Relaxed structures: Ba2SrO3

One point defect at a time was put into Ba2SrO3: O vacancy (next to 3 Ba and 3 Sr); Cu interstitial. The perfect cell has 24 atoms. Its lattice was held, and the atoms relaxed.

Ba2SrO3 (P-3m1), relaxed in PBE (GPAW):
{"group": "P-3m1", "cell": {"a": 3.864, "c": 9.498}, "sites": [["Ba", "2d", "1/3", "2/3", 0.8267], ["O", "1a", 0, 0, 0], ["O", "2d", "1/3", "2/3", 0.3464], ["Sr", "1b", 0, 0, 0.5]]}

A neutral Cu interstitial in Ba2SrO3 (P-3m1), 24-atom cell, spin-polarized, relaxed in PBE (GPAW):
{"group": "C2/m", "cell": {"a": 13.384, "b": 7.727, "c": 9.498, "beta": 90.0}, "sites": [["Ba", "4i", 0.0835, 0.5, 0.1684], ["Ba", "4i", 0.1109, 0, 0.2279], ["Ba", "8j", 0.1622, 0.2402, 0.8291], ["Cu", "2a", 0, 0, 0], ["O", "4g", 0, 0.2411, 0], ["O", "4i", 0.0798, 0, 0.6408], ["O", "4i", 0.0838, 0.5, 0.6558], ["O", "4i", 0.2427, 0.5, 0.9896], ["O", "8j", 0.1672, 0.2693, 0.3505], ["Sr", "4h", 0, 0.2576, 0.5], ["Sr", "4i", 0.2427, 0.5, 0.4908]]}
